Relaxed structures: YSc4InN6

One point defect at a time was put into YSc4InN6: In-on-Sc antisite (site 1 of 4); F interstitial. The perfect cell has 36 atoms. Its lattice was held, and the atoms relaxed.

A neutral In-on-Sc antisite (site 1 of 4) in YSc4InN6 (C2), 36-atom cell, relaxed in PBE:
36
Lattice="-0.9406 -4.8911 -5.3388 -0.9406 4.8911 -5.3388 7.538 0 -5.3411" pbc="T T T"
In 4.693 -1.626 -13.335
Sc 4.718 1.63 -13.33
N 5.681 -3.2 -12.001
N 5.629 0.073 -11.961
N 2.888 1.625 -11.96
N 5.596 3.165 -11.979
Sc 3.766 -3.239 -10.681
Sc 3.774 0.011 -10.672
Sc 3.761 3.219 -10.674
N 4.714 -4.845 -9.366
N 4.75 -1.674 -9.427
N 1.902 0.066 -9.399
N 4.644 1.613 -9.4
N 1.939 3.212 -9.43
In 2.828 -1.625 -8.009
Y -0.008 -0.002 -8.018
Y 5.665 -0.002 -8.001
Sc 2.828 1.609 -8.009
Y 2.828 4.889 -8.009
N 0.942 -4.845 -6.653
N 0.907 -1.674 -6.591
N 3.755 0.066 -6.62
N 1.013 1.613 -6.619
N 3.717 3.212 -6.589
Sc 1.891 -3.239 -5.337
Sc -0.941 -1.66 -5.339
Sc 1.883 0.011 -5.347
Sc -0.941 1.628 -5.339
Sc 1.896 3.219 -5.344
In -0.941 4.885 -5.339
N 0.027 0.073 -4.057
N 2.769 1.625 -4.059
N -0.024 -3.2 -4.018
N 0.06 3.165 -4.039
In 0.964 -1.626 -2.684
Sc 0.938 1.63 -2.688

A neutral F interstitial in YSc4InN6 (C2), 36-atom cell, relaxed in PBE:
37
Lattice="-0.9406 -4.8911 -5.3388 -0.9406 4.8911 -5.3388 7.538 0 -5.3411" pbc="T T T"
In 4.697 -1.613 -13.349
Sc 4.736 1.61 -13.346
N 5.728 -3.258 -11.992
N 5.616 0.071 -11.969
N 2.889 1.642 -11.983
N 5.573 3.212 -11.97
N 2.775 -1.663 -11.923
Sc 6.583 -1.654 -10.657
Sc 3.745 0.032 -10.679
Sc 6.576 1.67 -10.675
Sc 3.789 3.242 -10.668
Sc 6.578 4.88 -10.655
N 4.732 -4.827 -9.407
N 4.745 -1.662 -9.424
N 1.981 0.266 -9.448
N 4.641 1.631 -9.403
N 1.944 3.217 -9.406
F 1.047 -1.746 -8.636
Sc 2.82 1.633 -8.067
In 3.063 -1.612 -7.961
Y -0.005 0.018 -7.985
Y 5.668 0.017 -8.017
N 3.761 0.041 -6.66
N 0.906 -4.822 -6.635
N 0.981 1.647 -6.63
N 0.848 -1.636 -6.324
Sc 4.688 1.616 -5.353
Sc 1.878 3.195 -5.382
Sc 1.873 -3.22 -5.319
Sc 1.884 -0.032 -5.335
N 2.931 1.374 -4.245
N -0.177 3.264 -4.189
N -0.091 -3.285 -4.012
N 0.014 0.102 -4.009
In 0.93 -1.631 -2.674
Y 3.773 -0.006 -2.69
Sc 0.898 1.547 -2.604
